Trigonal Nb4AlGaC2 from first principles

This crystal was built from Nb2GaC (P63/mmc) by making a 2 + 2 superlattice of Ga and Al (0001) planes (on the ordered crystal's own axes).

How was it computed?
The geometry is from PBE (GPAW, 500 eV cutoff) under symmetry constraints. Values from the machine-learned potential PET-OMat-S follow a separate relaxation.

Computing times, on virtual CPUs of a shared server
Method | k-points | One run
PBE (GPAW) | 12×12×1 | 1.7 min on 8 CPUs
PET-OMat-S | n/a | under 1 s on 1 CPU
One run is the wall time to compute the 16-atom cell from scratch, at fixed geometry with those k-points, plus any analysis of its bands, orbitals and charges, which differs between methods.

The density of states is a broadened average over interpolated bands, and can be 20% or more from the value at the Fermi level itself. The formation energy's elemental references include diamond-cubic C.

Where are the atoms?
The crystal is trigonal (P-3m1). Its primitive cell in extended XYZ format, in Å:
16
Lattice="3.1247 0 0 -1.5623 2.706 0 0 0 27.5687" pbc="T T T"
C 0 0 27.518
C 0 0 13.835
C 0 0 6.892
C 0 0 20.677
Al 1.562 0.902 3.421
Al 0 1.804 10.363
Ga 1.562 0.902 17.255
Ga 0 1.804 24.098
Nb 1.562 0.902 12.605
Nb 1.562 0.902 26.289
Nb 0 1.804 1.179
Nb 0 1.804 15.064
Nb 0 1.804 5.659
Nb 0 1.804 19.453
Nb 1.562 0.902 8.126
Nb 1.562 0.902 21.901

What does the calculation predict?
Property | Method and value
Formation energy (eV/atom) | PBE gives −0.604, PET-OMat-S gives −0.542
Volume per atom (Å³) | PBE gives 14.57, PET-OMat-S gives 14.80
Bulk modulus (GPa) | PET-OMat-S gives 167
Density of states within 0.4 eV of E_F (states/eV per atom) | PBE gives 0.40

It has no band gap in PBE, and the states at the Fermi level are mainly Nb d.

What is known of its stability?
At 0 K, PET-OMat-S finds no imaginary vibration in a supercell of 64 atoms.